Orthorhombic LiCuAlGaSe4 from first principles

LiCuAlGaSe4 was derived from LiCuAl2Se4 (I-42m) by replacing 50% of the Al by Ga in an ordered pattern, then rearranging the Li and Cu atoms into a pattern of space group Aem2.

Method
GPAW relaxed the cell in PBEsol, with GPAW's PBE PAW data sets, plane waves to 550 eV, Gaussian smearing of 0.02 eV. That geometry also served for the hybrid HSE06 (VASP). A copy was also relaxed with the machine-learned potential PET-OMAD-S.

Computing times, on virtual CPUs of a shared Intel Xeon server
Method | k-points | One run
PBEsol (GPAW) | 4×4×3 | 2.6 min on 2 CPUs
r2SCAN (VASP) | 4×4×3 | not given
r2SCANh (VASP) | 2×2×2 | not given
HSE06 (VASP) | 2×2×2 | not given
PET-OMAD-S | n/a | under 1 s on 1 CPU
One run is the wall time to compute the 16-atom cell from scratch, at fixed geometry with those k-points, plus any analysis of its bands, orbitals and charges, which differs between methods.

Properties
Band gap (eV): PBEsol gives 0.49, HSE06 gives 1.67
Formation energy (eV/atom): PBEsol gives −0.728, PET-OMAD-S gives −0.730
Volume per atom (Å³): PBEsol gives 22.13, PET-OMAD-S gives 21.92
Bulk modulus (GPa): PET-OMAD-S gives 53
Harmonic-mean electron mass (m_e): PBEsol gives 0.131

In PBEsol the gap is nearly direct in this ordered cell; the valence edge is mainly Cu d and Se p.

Stability
At 0 K, PET-OMAD-S finds no imaginary vibration in a supercell of 64 atoms.

Structure
data_LiCuAlGaSe4
_symmetry_space_group_name_H-M 'Aem2'
_symmetry_Int_Tables_number 39
_cell_length_a 7.825
_cell_length_b 7.819
_cell_length_c 11.574
_cell_angle_alpha 90
_cell_angle_beta 90
_cell_angle_gamma 90
loop_
_atom_site_label
_atom_site_fract_x
_atom_site_fract_y
_atom_site_fract_z
Li1 0 0 0.0006
Cu1 0.5 0 0.0003
Ga1 0.747 0.25 0.2498
Al1 0.2554 0.25 0.2498
Se1 0.0038 0.25 0.1308
Se2 0.4993 0.25 0.1194
Se3 0.2569 0.0022 0.3747